Relaxed structures: Zn2SeTe

Shear strain was applied to Zn2SeTe between [11-20] and [1-100]. The strain is the decrease of the right angle between them, in hundredths of a radian. Only the atoms relaxed in the strained cells.

Zn2SeTe (P3m1), +1.5% shear strain between [11-20] and [1-100], relaxed in PBE (VASP):
4
Lattice="2.1332 3.6633 0 2.0785 -3.6317 0 0 0 -6.9147" pbc="T T T"
Te 2.133 1.231 -6.034
Zn 2.109 1.232 -3.357
Se 2.082 -1.2 -2.598
Zn 2.1 -1.2 -0.112

Zn2SeTe (P3m1), +3% shear strain between [11-20] and [1-100], relaxed in PBE (VASP):
4
Lattice="2.1606 3.679 0 2.0511 -3.6159 0 0 0 -6.9147" pbc="T T T"
Te 2.159 1.246 -6.034
Zn 2.113 1.249 -3.358
Se 2.059 -1.183 -2.597
Zn 2.093 -1.185 -0.112

Zn2SeTe (P3m1), +4.5% shear strain between [11-20] and [1-100], relaxed in PBE (VASP):
4
Lattice="2.1879 3.6948 0 2.0238 -3.6001 0 0 0 -6.9147" pbc="T T T"
Te 2.185 1.26 -6.034
Zn 2.116 1.266 -3.358
Se 2.035 -1.165 -2.597
Zn 2.087 -1.171 -0.112
